Relaxed structures: Ag4TeO5

Biaxial strain was applied to Ag4TeO5 in the (010) plane. Positive strain is tensile. Indices refer to the conventional cell of the ordered crystal (P-1). The atoms and the rest of the lattice relaxed, so that the only stress is the imposed one.

Ag4TeO5 (P-1), -1% biaxial strain in the (010) plane, relaxed in PBEsol (VASP):
{"group": "P-1", "cell": {"a": 5.952, "b": 6.261, "c": 8.353, "alpha": 97.82, "beta": 107.29, "gamma": 107.62}, "sites": [["Ag", "1c", 0, 0.5, 0], ["Ag", "1h", 0.5, 0.5, 0.5], ["Ag", "2i", 0.0435, 0.6061, 0.3659], ["Ag", "2i", 0.4209, 0.6724, 0.9037], ["Ag", "2i", 0.4904, 0.1444, 0.6926], ["O", "2i", 0.1386, 0.7694, 0.6923], ["O", "2i", 0.1444, 0.8867, 0.0342], ["O", "2i", 0.227, 0.9731, 0.3916], ["O", "2i", 0.2585, 0.2263, 0.8397], ["O", "2i", 0.3039, 0.3399, 0.2387], ["Te", "2i", 0.0233, 0.0582, 0.2016]]}

Ag4TeO5 (P-1), +1% biaxial strain in the (010) plane, relaxed in PBEsol (VASP):
{"group": "P-1", "cell": {"a": 6.075, "b": 6.234, "c": 8.522, "alpha": 97.6, "beta": 107.3, "gamma": 110.22}, "sites": [["Ag", "1c", 0, 0.5, 0], ["Ag", "1h", 0.5, 0.5, 0.5], ["Ag", "2i", 0.0524, 0.6018, 0.3657], ["Ag", "2i", 0.4145, 0.6784, 0.8978], ["Ag", "2i", 0.4855, 0.1426, 0.6917], ["O", "2i", 0.1308, 0.7774, 0.6939], ["O", "2i", 0.1374, 0.8858, 0.0316], ["O", "2i", 0.2256, 0.971, 0.3853], ["O", "2i", 0.2699, 0.2373, 0.8481], ["O", "2i", 0.3129, 0.3429, 0.2401], ["Te", "2i", 0.0238, 0.0526, 0.1989]]}

Ag4TeO5 (P-1), +2% biaxial strain in the (010) plane, relaxed in PBEsol (VASP):
{"group": "P-1", "cell": {"a": 6.138, "b": 6.223, "c": 8.606, "alpha": 97.56, "beta": 107.3, "gamma": 111.36}, "sites": [["Ag", "1c", 0, 0.5, 0], ["Ag", "1h", 0.5, 0.5, 0.5], ["Ag", "2i", 0.0562, 0.6006, 0.3654], ["Ag", "2i", 0.412, 0.6798, 0.8949], ["Ag", "2i", 0.4837, 0.1423, 0.6915], ["O", "2i", 0.1277, 0.7808, 0.6947], ["O", "2i", 0.1346, 0.8858, 0.0306], ["O", "2i", 0.2249, 0.971, 0.3824], ["O", "2i", 0.2746, 0.2421, 0.8522], ["O", "2i", 0.3163, 0.3454, 0.2407], ["Te", "2i", 0.0237, 0.0505, 0.1976]]}

Ag4TeO5 (P-1), +2% biaxial strain in the (010) plane, other dimensions held, relaxed in PBEsol (VASP):
{"group": "P-1", "cell": {"a": 6.141, "b": 6.267, "c": 8.607, "alpha": 97.79, "beta": 107.32, "gamma": 109.4}, "sites": [["Ag", "1c", 0, 0.5, 0], ["Ag", "1h", 0.5, 0.5, 0.5], ["Ag", "2i", 0.0547, 0.5975, 0.3616], ["Ag", "2i", 0.4117, 0.6615, 0.8946], ["Ag", "2i", 0.4769, 0.1294, 0.6886], ["O", "2i", 0.1237, 0.7738, 0.6936], ["O", "2i", 0.1279, 0.878, 0.0285], ["O", "2i", 0.2209, 0.9602, 0.3802], ["O", "2i", 0.2711, 0.2281, 0.8485], ["O", "2i", 0.3159, 0.333, 0.2435], ["Te", "2i", 0.0246, 0.0515, 0.1982]]}
